Relaxed structures: TiNbB2

In TiNbB2, one Ti atom in 7 was replaced by Mg, Zr or Ta. All runs used one cell of 28 atoms, in which the atoms and the lattice relaxed.

TiNbB2 (started in Amm2), relaxed in r2SCAN+D3(BJ):
{"group": "C2", "cell": {"a": 3.271, "b": 8.603, "c": 3.081, "beta": 90.01}, "sites": [["B", "2a", 0, 0.4431, 0], ["B", "2b", 0, 0.5586, 0.5], ["Nb", "2b", 0, 0.8537, 0.5], ["Ti", "2a", 0, 0.1446, 0]]}

Mg substituting for Ti in TiNbB2 (Amm2), 1 in 7, relaxed in r2SCAN:
28
Lattice="3.0974 4.9519 4.3245 3.0974 4.9519 -4.3245 -3.1005 6.6045 0" pbc="T T T"
Mg 3.097 4.952 -3.058
Ti -0.006 8.238 -3.064
Ti 3.1 8.27 -3.064
Nb 1.546 3.288 -1.254
Nb 1.537 6.612 -1.253
Nb 1.558 9.896 -1.253
Nb 1.548 13.221 -1.254
B -0.004 1.664 -0.528
B 0.008 4.945 -0.503
B 0.004 8.253 -0.496
B 3.09 8.256 -0.496
B 3.086 11.564 -0.503
B 3.098 14.844 -0.528
B 3.097 4.952 -0.419
B -1.519 4.917 0.484
B 1.55 4.955 0.517
B 4.616 8.216 0.481
B -1.522 8.292 0.481
B 1.547 8.254 0.499
B 1.544 11.553 0.517
B 4.613 11.592 0.484
Ti -0.015 6.598 1.247
Ti 3.109 9.91 1.247
Ti 3.107 6.602 1.252
Ti -0.013 9.907 1.252
Nb 1.558 4.957 3.077
Nb 1.547 8.254 3.062
Nb 1.536 11.552 3.077

Mg substituting for Ti in TiNbB2 (Amm2), 1 in 7, relaxed in PBEsol (doubtful: it relaxed to a cell whose proportions differ from the given one's by over 8%):
28
Lattice="3.0844 4.9189 4.2941 3.0844 4.9189 -4.2941 -3.0874 6.5603 0" pbc="T T T"
Mg 3.084 4.919 -3.037
Ti -0.006 8.183 -3.044
Ti 3.087 8.215 -3.044
Nb 1.54 3.267 -1.246
Nb 1.531 6.568 -1.245
Nb 1.551 9.831 -1.245
Nb 1.541 13.131 -1.246
B -0.003 1.657 -0.529
B 0.009 4.912 -0.503
B 0.004 8.198 -0.495
B 3.077 8.2 -0.495
B 3.073 11.486 -0.503
B 3.084 14.741 -0.529
B 3.084 4.919 -0.414
B -1.512 4.88 0.484
B 1.543 4.922 0.518
B -1.514 8.239 0.482
B 1.541 8.199 0.502
B 4.596 8.159 0.482
B 1.539 11.476 0.518
B 4.594 11.518 0.484
Ti -0.014 6.554 1.237
Ti 3.093 6.557 1.243
Ti -0.011 9.841 1.243
Ti 3.095 9.844 1.237
Nb 1.541 8.199 3.038
Nb 1.551 4.923 3.055
Nb 1.53 11.475 3.055

Mg substituting for Ti in TiNbB2 (Amm2), 1 in 7, relaxed in r2SCAN+D3(BJ):
28
Lattice="3.0839 4.9273 4.3018 3.0839 4.9273 -4.3018 -3.0872 6.5718 0" pbc="T T T"
Mg 3.084 4.927 -3.042
Ti -0.006 8.198 -3.048
Ti 3.086 8.228 -3.048
Nb 1.54 3.272 -1.25
Nb 1.53 6.579 -1.25
Nb 1.55 9.848 -1.25
Nb 1.541 13.154 -1.25
B -0.004 1.656 -0.524
B 0.008 4.92 -0.502
B 0.004 8.212 -0.494
B 3.077 8.214 -0.494
B 3.073 11.506 -0.502
B 3.085 14.771 -0.524
B 3.084 4.927 -0.42
B -1.513 4.893 0.485
B 1.543 4.93 0.516
B 1.54 8.213 0.499
B 4.597 8.176 0.482
B -1.516 8.25 0.482
B 1.537 11.496 0.516
B 4.594 11.534 0.485
Ti -0.015 6.566 1.242
Ti 3.093 6.569 1.246
Ti -0.012 9.858 1.246
Ti 3.096 9.86 1.242
Nb 1.54 8.213 3.043
Nb 1.551 4.932 3.059
Nb 1.529 11.494 3.059

Zr substituting for Ti in TiNbB2 (Amm2), 1 in 7, relaxed in r2SCAN:
28
Lattice="3.1095 4.9632 4.3569 3.1095 4.9632 -4.3569 -3.1098 6.6179 0" pbc="T T T"
Zr 3.109 4.963 -3.07
Ti -0.001 8.272 -3.099
Ti 3.11 8.272 -3.099
Nb 1.547 3.305 -1.255
Nb 1.562 13.24 -1.255
Nb 1.541 6.63 -1.247
Nb 1.568 9.914 -1.247
B -0.002 1.678 -0.528
B 0.002 4.959 -0.495
B 3.109 4.963 -0.454
B 0.003 8.276 -0.492
B 3.106 8.268 -0.492
B 3.107 11.586 -0.495
B 3.111 14.867 -0.528
B -1.534 4.934 0.482
B 1.555 4.961 0.516
B 4.641 8.246 0.489
B -1.532 8.299 0.489
B 1.555 8.272 0.514
B 1.554 11.583 0.516
B 4.643 11.61 0.482
Ti 0.011 6.612 1.257
Ti 3.106 6.615 1.262
Ti 0.003 9.93 1.262
Ti 3.098 9.932 1.257
Nb 1.544 4.961 3.078
Nb 1.555 8.272 3.076
Nb 1.565 11.583 3.078

Zr substituting for Ti in TiNbB2 (Amm2), 1 in 7, relaxed in PBEsol (doubtful: it relaxed to a cell whose proportions differ from the given one's by over 8%):
28
Lattice="3.0968 4.9289 4.3234 3.0968 4.9289 -4.3234 -3.0976 6.5724 0" pbc="T T T"
Ti -0.001 8.215 -3.077
Ti 3.097 8.215 -3.077
Zr 3.097 4.929 -3.048
Nb 1.541 3.282 -1.247
Nb 1.536 6.584 -1.238
Nb 1.561 9.846 -1.238
Nb 1.555 13.148 -1.247
B -0.002 1.666 -0.528
B 0.002 4.925 -0.496
B 3.097 4.929 -0.454
B 0.003 8.22 -0.493
B 3.094 8.21 -0.493
B 3.094 11.506 -0.496
B 3.098 14.765 -0.528
B -1.528 4.9 0.485
B 1.548 4.927 0.517
B -1.526 8.242 0.492
B 1.548 8.215 0.516
B 4.622 8.188 0.492
B 1.548 11.504 0.517
B 4.624 11.53 0.485
Ti 0.011 6.567 1.246
Ti 3.085 9.863 1.246
Ti 3.093 6.569 1.251
Ti 0.003 9.861 1.251
Nb 1.538 4.927 3.055
Nb 1.548 8.215 3.052
Nb 1.558 11.503 3.055

Zr substituting for Ti in TiNbB2 (Amm2), 1 in 7, relaxed in r2SCAN+D3(BJ):
28
Lattice="3.0966 4.9385 4.3348 3.0966 4.9385 -4.3348 -3.0972 6.585 0" pbc="T T T"
Zr 3.097 4.938 -3.054
Ti -0.001 8.231 -3.082
Ti 3.097 8.231 -3.082
Nb 1.54 3.288 -1.252
Nb 1.556 13.174 -1.252
Nb 1.535 6.597 -1.243
Nb 1.561 9.865 -1.243
B -0.002 1.67 -0.527
B 0.002 4.934 -0.494
B 3.097 4.938 -0.452
B 0.003 8.235 -0.491
B 3.093 8.227 -0.491
B 3.094 11.528 -0.494
B 3.098 14.792 -0.527
B -1.527 4.909 0.483
B 1.548 4.936 0.515
B 1.548 8.231 0.514
B 4.621 8.204 0.489
B -1.525 8.258 0.489
B 1.548 11.526 0.515
B 4.623 11.553 0.483
Ti 0.011 6.58 1.252
Ti 3.093 6.582 1.257
Ti 0.003 9.88 1.257
Ti 3.085 9.882 1.252
Nb 1.538 4.936 3.061
Nb 1.548 8.231 3.058
Nb 1.558 11.525 3.061

Ta substituting for Ti in TiNbB2 (Amm2), 1 in 7, relaxed in r2SCAN:
28
Lattice="3.1046 4.9263 4.3317 3.1046 4.9263 -4.3317 -3.1044 6.5683 0" pbc="T T T"
Ta 3.105 4.926 -3.079
Ti 0 8.216 -3.083
Ti 3.104 8.205 -3.083
Nb 1.549 3.284 -1.259
Nb 1.55 6.572 -1.258
Nb 1.555 9.849 -1.258
Nb 1.556 13.137 -1.259
B -0.002 1.65 -0.505
B -0.001 4.928 -0.487
B 3.105 4.926 -0.494
B 0 8.212 -0.486
B 3.105 8.209 -0.486
B 3.105 11.493 -0.487
B 3.106 14.771 -0.505
B -1.546 4.921 0.504
B 1.551 4.926 0.504
B -1.547 8.214 0.507
B 1.552 8.211 0.513
B 4.652 8.207 0.507
B 1.554 11.495 0.504
B 4.651 11.5 0.504
Ti 0.008 6.568 1.25
Ti 3.103 6.567 1.251
Ti 0.002 9.854 1.251
Ti 3.097 9.853 1.25
Nb 1.546 4.924 3.058
Nb 1.552 8.211 3.066
Nb 1.559 11.497 3.058

Ta substituting for Ti in TiNbB2 (Amm2), 1 in 7, relaxed in PBEsol (doubtful: it relaxed to a cell whose proportions differ from the given one's by over 8%):
28
Lattice="3.093 4.894 4.3008 3.093 4.894 -4.3008 -3.0929 6.5253 0" pbc="T T T"
Ta 3.093 4.894 -3.055
Ti 0 8.162 -3.061
Ti 3.093 8.151 -3.061
Nb 1.543 3.263 -1.251
Nb 1.55 13.051 -1.251
Nb 1.543 6.529 -1.249
Nb 1.55 9.784 -1.249
B -0.002 1.639 -0.506
B 0 4.895 -0.487
B 3.093 4.894 -0.493
B 0.001 8.158 -0.487
B 3.093 8.155 -0.487
B 3.093 11.418 -0.487
B 3.095 14.674 -0.506
B -1.54 4.888 0.505
B 1.545 4.893 0.506
B -1.541 8.161 0.507
B 1.547 8.157 0.514
B 4.634 8.152 0.507
B 1.548 11.42 0.506
B 4.633 11.426 0.505
Ti 0.008 6.525 1.241
Ti 3.091 6.524 1.242
Ti 0.002 9.789 1.242
Ti 3.085 9.788 1.241
Nb 1.54 4.892 3.035
Nb 1.547 8.157 3.043
Nb 1.553 11.421 3.035

Ta substituting for Ti in TiNbB2 (Amm2), 1 in 7, relaxed in r2SCAN+D3(BJ):
28
Lattice="3.0917 4.902 4.3108 3.0917 4.902 -4.3108 -3.0916 6.5359 0" pbc="T T T"
Ta 3.092 4.902 -3.063
Ti 0 8.175 -3.066
Ti 3.092 8.164 -3.066
Nb 1.542 3.268 -1.255
Nb 1.543 6.54 -1.254
Nb 1.549 9.8 -1.254
Nb 1.55 13.072 -1.255
B -0.002 1.642 -0.504
B 0 4.903 -0.485
B 3.092 4.902 -0.491
B 0 8.172 -0.485
B 3.092 8.168 -0.485
B 3.092 11.437 -0.485
B 3.094 14.698 -0.504
B -1.539 4.896 0.503
B 1.544 4.901 0.504
B -1.54 8.174 0.506
B 1.546 8.17 0.512
B 4.632 8.166 0.506
B 1.548 11.439 0.504
B 4.631 11.444 0.503
Ti 0.008 6.536 1.246
Ti 3.09 6.535 1.246
Ti 0.002 9.805 1.246
Ti 3.084 9.804 1.246
Nb 1.54 4.9 3.041
Nb 1.546 8.17 3.048
Nb 1.552 11.44 3.041
